Monoclinic Rh2Bi2SeS from first principles

This crystal was built from RhBiSe (P213) by replacing 50% of the Se by S in an ordered pattern.

The geometry is from HSE06 (our DFT code, 420 eV cutoff) under symmetry constraints. Values from r2SCAN (our DFT code) and r2SCAN+SOC (our DFT code) follow a separate relaxation.

Computing times, on virtual CPUs of a shared AMD EPYC server
Method | k-points | One run
HSE06 (our DFT code) | 3×3×3 | 80 s on 2 CPUs
r2SCAN (our DFT code) | 4×4×4 | 2 min on 1 CPU
r2SCAN+SOC (our DFT code) | 4×4×4 | 3.2 min on 2 CPUs
TASK (GPAW) | 4×4×4 | not given
HISS (our DFT code) | 3×3×3 | 1.7 min on 2 CPUs
One run is the wall time to compute the 12-atom cell from scratch, at fixed geometry with those k-points, plus any analysis of its bands, orbitals and charges, which differs between methods. Semilocal runs correct the energies, forces and stresses of HSE06 (our DFT code) and HISS (our DFT code) for a coarse k-mesh, and a single run's time leaves them out.

The formation energy's elemental references include the S8 molecule. The HSE06 k-mesh is coarse, which can put its gap about 0.05 eV off.

{"space_group": "P21 (No. 4)", "abc_angstrom": [6.219, 6.22, 6.222], "angles": [90, 90.66, 90], "sites": [["S", "2a", 0.3821, 0.3814, 0.3684], ["Se", "2a", 0.8785, 0.1205, 0.1284], ["Rh", "2a", 0.0205, 0.4837, 0.2378], ["Rh", "2a", 0.5138, 0.0177, 0.2712], ["Bi", "2a", 0.3739, 0.1266, 0.8742], ["Bi", "2a", 0.1306, 0.8701, 0.382]]}

Band gap (eV): HSE06 gives 0.79, r2SCAN gives 0.45, r2SCAN+SOC gives 0.33
Formation energy (eV/atom): HSE06 gives −0.588, r2SCAN gives −0.484, r2SCAN+SOC gives −0.447
Volume per atom (Å³): HSE06 gives 20.05, r2SCAN gives 20.48, r2SCAN+SOC gives 20.50
Harmonic-mean electron mass (m_e): r2SCAN gives 0.429

In HSE06 the gap is indirect. The hybrid HISS in our DFT code disagrees on the harmonic-mean electron mass, giving 1.157 m_e.

At 0 K, HSE06 finds no imaginary vibration at the zone centre. Its HSE06 energy of mixing from RhBiSe and RhBiS in the P213 structure is +9 meV/atom.